Computed properties of Pb3ZrHf2O9 (Cmmm)

Pb3ZrHf2O9 was modelled from Pb3ZrTi2O9 (Cmmm; itself made from PbTiO3 by substitution) by replacing Ti by Hf.

How was it computed?
Structure relaxed by r2SCAN in the program VASP. Also run on that structure: LDA (GPAW). Relaxed separately: PBEsol (VASP) and the machine-learned potential SevenNet-0.

Computing times, on virtual CPUs of a shared server
Method | k-points | One run
r2SCAN (VASP) | 5×5×7 | not given
r2SCAN (GPAW) | 5×5×7 | 54 min on 8 CPUs
PBEsol (VASP) | 5×5×7 | not given
LDA (GPAW) | 5×5×7 | 14 min on 4 CPUs
LAK (VASP) | 5×5×7 | not given
SevenNet-0 | n/a | under 1 s on 1 CPU
One run is the wall time to compute the 15-atom cell from scratch, at fixed geometry with those k-points, plus any analysis of its bands, orbitals and charges, which differs between methods.

A machine-learned potential finds that this structure, once disturbed, distorts and gains at least 36 meV per atom. Spin-orbit coupling is left out of the properties listed below, though the crystal holds Pb.

Where are the atoms?
Orthorhombic, Cmmm (No. 65), with a = 5.850 Å, b = 17.579 Å, c = 4.126 Å
O 8q (0.244, 0.0834, 1/2), 4i (0, 0.1742, 0), 4f (1/4, 1/4, 1/2), 2b (0, 1/2, 0)
Hf 4j (0, 0.1656, 1/2)
Zr 2c (0, 1/2, 1/2)
Pb 2a (0, 0, 0), 4i (0, 0.3247, 0)

Hf has 6 O at 2.03 to 2.08 Å; Zr has 6 O at 2.06 to 2.09 Å.

What does the calculation predict?
Band gap (eV): r2SCAN gives 2.92, PBEsol gives 2.38, LDA gives 2.34
Formation energy (eV/atom): r2SCAN gives −2.789, PBEsol gives −2.596, SevenNet-0 gives −2.525
Volume per atom (Å³): r2SCAN gives 14.14, PBEsol gives 14.00, SevenNet-0 gives 14.59

In r2SCAN the gap is direct; the valence edge is mainly O p and Pb s; the conduction edge is mainly Pb p.

What is known of its stability?
At 0 K, SevenNet-0 finds it unstable, with imaginary vibration at the zone centre (down to 127i cm⁻¹).